Relaxed structures: YbPt5

A uniaxial stress strained YbPt5 along [0001]. Positive strain is tensile. The atoms and the rest of the lattice relaxed, so that the only stress is the imposed one.

YbPt5 (P6/mmm), relaxed in TPSS (VASP):
{"group": "P6/mmm", "cell": {"a": 5.323, "c": 4.404}, "sites": [["Pt", "2c", "1/3", "2/3", 0], ["Pt", "3g", 0, 0.5, 0.5], ["Yb", "1a", 0, 0, 0]]}

YbPt5 (P6/mmm), +0.8% uniaxial strain along [0001], relaxed in r2SCAN (VASP):
{"group": "P6/mmm", "cell": {"a": 5.305, "c": 4.427}, "sites": [["Pt", "2c", "1/3", "2/3", 0], ["Pt", "3g", 0, 0.5, 0.5], ["Yb", "1a", 0, 0, 0]]}

YbPt5 (P6/mmm), +0.8% uniaxial strain along [0001], relaxed in PBEsol (VASP):
{"group": "P6/mmm", "cell": {"a": 5.267, "c": 4.402}, "sites": [["Pt", "2c", "1/3", "2/3", 0], ["Pt", "3g", 0, 0.5, 0.5], ["Yb", "1a", 0, 0, 0]]}

YbPt5 (P6/mmm), +1.6% uniaxial strain along [0001], relaxed in r2SCAN (VASP):
{"group": "P6/mmm", "cell": {"a": 5.293, "c": 4.462}, "sites": [["Pt", "2c", "1/3", "2/3", 0], ["Pt", "3g", 0, 0.5, 0.5], ["Yb", "1a", 0, 0, 0]]}

YbPt5 (P6/mmm), +1.6% uniaxial strain along [0001], relaxed in PBEsol (VASP):
{"group": "P6/mmm", "cell": {"a": 5.255, "c": 4.437}, "sites": [["Pt", "2c", "1/3", "2/3", 0], ["Pt", "3g", 0, 0.5, 0.5], ["Yb", "1a", 0, 0, 0]]}

YbPt5 (P6/mmm), +2.4% uniaxial strain along [0001], relaxed in r2SCAN (VASP):
{"group": "P6/mmm", "cell": {"a": 5.282, "c": 4.497}, "sites": [["Pt", "2c", "1/3", "2/3", 0], ["Pt", "3g", 0, 0.5, 0.5], ["Yb", "1a", 0, 0, 0]]}

YbPt5 (P6/mmm), +2.4% uniaxial strain along [0001], relaxed in PBEsol (VASP):
{"group": "P6/mmm", "cell": {"a": 5.244, "c": 4.472}, "sites": [["Pt", "2c", "1/3", "2/3", 0], ["Pt", "3g", 0, 0.5, 0.5], ["Yb", "1a", 0, 0, 0]]}

YbPt5 (P6/mmm), +2.4% uniaxial strain along [0001], relaxed in TPSS (VASP):
{"group": "P6/mmm", "cell": {"a": 5.288, "c": 4.509}, "sites": [["Pt", "2c", "1/3", "2/3", 0], ["Pt", "3g", 0, 0.5, 0.5], ["Yb", "1a", 0, 0, 0]]}

YbPt5 (P6/mmm), +2.4% uniaxial strain along [0001], other dimensions held, relaxed in r2SCAN (VASP):
{"group": "P6/mmm", "cell": {"a": 5.318, "c": 4.497}, "sites": [["Pt", "2c", "1/3", "2/3", 0], ["Pt", "3g", 0, 0.5, 0.5], ["Yb", "1a", 0, 0, 0]]}

YbPt5 (P6/mmm), +2.4% uniaxial strain along [0001], other dimensions held, relaxed in PBEsol (VASP):
{"group": "P6/mmm", "cell": {"a": 5.279, "c": 4.472}, "sites": [["Pt", "2c", "1/3", "2/3", 0], ["Pt", "3g", 0, 0.5, 0.5], ["Yb", "1a", 0, 0, 0]]}
